Relaxed structures: Li2TaNbO6

A uniaxial stress strained Li2TaNbO6 along [0001]. Positive strain is tensile. The atoms and the rest of the lattice relaxed, so that the only stress is the imposed one.

Li2TaNbO6 (R3), -1% uniaxial strain along [0001], relaxed in PBEsol (VASP):
{"group": "R3", "cell": {"a": 5.153, "c": 13.656}, "sites": [["Li", "3a", 0, 0, 0.2187], ["Li", "3a", 0, 0, 0.7157], ["Nb", "3a", 0, 0, 0.4991], ["O", "9b", 0.0104, 0.6291, 0.765], ["O", "9b", 0.0116, 0.3808, 0.2651], ["Ta", "3a", 0, 0, 0.9997]]}

Li2TaNbO6 (R3), +1% uniaxial strain along [0001], relaxed in PBEsol (VASP):
{"group": "R3", "cell": {"a": 5.124, "c": 13.931}, "sites": [["Li", "3a", 0, 0, 0.286], ["Li", "3a", 0, 0, 0.7826], ["Nb", "3a", 0, 0, 0.5007], ["O", "9b", 0.0472, 0.3446, 0.0678], ["O", "9b", 0.0479, 0.7046, 0.5679], ["Ta", "3a", 0, 0, 0.0001]]}

Li2TaNbO6 (R3), +2% uniaxial strain along [0001], relaxed in PBEsol (VASP):
{"group": "R3", "cell": {"a": 5.11, "c": 14.069}, "sites": [["Li", "3a", 0, 0, 0.2168], ["Li", "3a", 0, 0, 0.7131], ["Nb", "3a", 0, 0, 0.4993], ["O", "9b", 0.0098, 0.6286, 0.7656], ["O", "9b", 0.0111, 0.3805, 0.2658], ["Ta", "3a", 0, 0, 0]]}

Li2TaNbO6 (R3), +2% uniaxial strain along [0001], other dimensions held, relaxed in PBEsol (VASP):
{"group": "R3", "cell": {"a": 5.138, "c": 14.069}, "sites": [["Li", "3a", 0, 0, 0.2868], ["Li", "3a", 0, 0, 0.7827], ["Nb", "3a", 0, 0, 0.5009], ["O", "9b", 0.0494, 0.344, 0.0675], ["O", "9b", 0.0503, 0.7076, 0.5678], ["Ta", "3a", 0, 0, 0.0002]]}
